Relaxed structures: NiPt

Films of NiPt with (001) faces were cut to different thicknesses. Each has the bulk's composition, and bare surfaces. The in-plane lattice was held at the bulk's, and all atoms relaxed.

NiPt (I41/amd), spin-polarized, relaxed in PBEsol (VASP) (doubtful):
{"group": "I4_1/amd", "origin": 2, "cell": {"a": 3.687, "c": 7.57}, "sites": [["Ni", "4b", 0, 0.25, 0.375], ["Pt", "4a", 0, 0.25, 0.875]]}

NiPt (I41/amd), spin-polarized, relaxed in LDA (our DFT code):
{"group": "I4_1/amd", "origin": 2, "cell": {"a": 3.655, "c": 7.512}, "sites": [["Ni", "4b", 0, 0.25, 0.375], ["Pt", "4a", 0, 0.25, 0.875]]}

NiPt (I41/amd), spin-polarized, relaxed in r2SCAN (our DFT code):
{"group": "I4_1/amd", "origin": 2, "cell": {"a": 3.713, "c": 7.627}, "sites": [["Ni", "4b", 0, 0.25, 0.375], ["Pt", "4a", 0, 0.25, 0.875]]}

The (001) surface of NiPt (I41/amd), 3.8 Å film, spin-polarized, relaxed in PBEsol (VASP):
4
Lattice="3.6871 0 0 0 3.6871 0 0 0 14.8937" pbc="T T F"
Pt 1.844 1.844 6.515
Ni 0 0 6.623
Ni 0 1.844 8.271
Pt 1.844 0 8.379

The (001) surface of NiPt (I41/amd), 3.8 Å film, spin-polarized, relaxed in LDA (our DFT code):
4
Lattice="3.6545 0 0 0 3.6545 0 0 0 14.8937" pbc="T T F"
Pt 1.827 1.827 6.521
Ni 0 0 6.633
Ni 0 1.827 8.261
Pt 1.827 0 8.373

The (001) surface of NiPt (I41/amd), 3.8 Å film, spin-polarized, relaxed in r2SCAN (our DFT code):
4
Lattice="3.7138 0 0 0 3.7138 0 0 0 14.8937" pbc="T T F"
Pt 1.857 1.857 6.51
Ni 0 0 6.631
Ni 0 1.857 8.262
Pt 1.857 0 8.384

The (001) surface of NiPt (I41/amd), 5.7 Å film, spin-polarized, relaxed in PBEsol (VASP):
6
Lattice="3.6871 0 0 0 3.6871 0 0 0 16.7875" pbc="T T F"
Pt 1.844 1.844 6.511
Ni 0 0 6.641
Pt 1.844 0 8.394
Ni 0 1.844 8.394
Ni 1.844 1.844 10.147
Pt 0 0 10.276

The (001) surface of NiPt (I41/amd), 5.7 Å film, spin-polarized, relaxed in LDA (our DFT code):
6
Lattice="3.6545 0 0 0 3.6545 0 0 0 16.7875" pbc="T T F"
Pt 1.827 1.827 6.525
Ni 0 0 6.663
Pt 1.827 0 8.394
Ni 0 1.827 8.394
Ni 1.827 1.827 10.124
Pt 0 0 10.262

The (001) surface of NiPt (I41/amd), 5.7 Å film, spin-polarized, relaxed in r2SCAN (our DFT code) (doubtful):
6
Lattice="3.7138 0 0 0 3.7138 0 0 0 16.7875" pbc="T T F"
Pt 1.857 1.857 6.484
Ni 0 0 6.625
Pt 1.857 0 8.394
Ni 0 1.857 8.394
Ni 1.857 1.857 10.162
Pt 0 0 10.304

The (001) surface of NiPt (I41/amd), 7.6 Å film, spin-polarized, relaxed in PBEsol (VASP):
8
Lattice="3.6871 0 0 0 3.6871 0 0 0 18.6812" pbc="T T F"
Pt 1.844 1.844 6.513
Ni 0 0 6.621
Pt 1.844 0 8.391
Ni 0 1.844 8.398
Pt 0 0 10.291
Ni 1.844 1.844 10.283
Ni 1.844 0 12.06
Pt 0 1.844 12.169

The (001) surface of NiPt (I41/amd), 7.6 Å film, spin-polarized, relaxed in LDA (our DFT code):
8
Lattice="3.6545 0 0 0 3.6545 0 0 0 18.6812" pbc="T T F"
Pt 1.827 1.827 6.533
Ni 0 0 6.648
Pt 1.827 0 8.398
Ni 0 1.827 8.407
Pt 0 0 10.283
Ni 1.827 1.827 10.275
Ni 1.827 0 12.033
Pt 0 1.827 12.149

The (001) surface of NiPt (I41/amd), 7.6 Å film, spin-polarized, relaxed in r2SCAN (our DFT code) (doubtful):
8
Lattice="3.7138 0 0 0 3.7138 0 0 0 18.6812" pbc="T T F"
Pt 1.857 1.857 6.494
Ni 0 0 6.584
Pt 1.857 0 8.366
Ni 0 1.857 8.399
Pt 0 0 10.316
Ni 1.857 1.857 10.282
Ni 1.857 0 12.097
Pt 0 1.857 12.188

The (001) surface of NiPt (I41/amd), 9.5 Å film, spin-polarized, relaxed in PBEsol (VASP):
10
Lattice="3.6871 0 0 0 3.6871 0 0 0 20.575" pbc="T T F"
Pt 1.844 1.844 6.509
Ni 0 0 6.615
Pt 1.844 0 8.387
Ni 0 1.844 8.386
Pt 0 0 10.287
Ni 1.844 1.844 10.287
Ni 1.844 0 12.189
Pt 0 1.844 12.188
Ni 0 0 13.96
Pt 1.844 1.844 14.066

The (001) surface of NiPt (I41/amd), 9.5 Å film, spin-polarized, relaxed in LDA (our DFT code):
10
Lattice="3.6545 0 0 0 3.6545 0 0 0 20.575" pbc="T T F"
Pt 1.827 1.827 6.539
Ni 0 0 6.661
Pt 1.827 0 8.406
Ni 0 1.827 8.41
Pt 0 0 10.287
Ni 1.827 1.827 10.287
Ni 1.827 0 12.165
Pt 0 1.827 12.169
Ni 0 0 13.914
Pt 1.827 1.827 14.036

The (001) surface of NiPt (I41/amd), 9.5 Å film, spin-polarized, relaxed in r2SCAN (our DFT code) (doubtful):
10
Lattice="3.7138 0 0 0 3.7138 0 0 0 20.575" pbc="T T F"
Pt 1.857 1.857 6.488
Ni 0 0 6.59
Pt 1.857 0 8.368
Ni 0 1.857 8.358
Pt 0 0 10.287
Ni 1.857 1.857 10.287
Ni 1.857 0 12.217
Pt 0 1.857 12.207
Ni 0 0 13.985
Pt 1.857 1.857 14.087
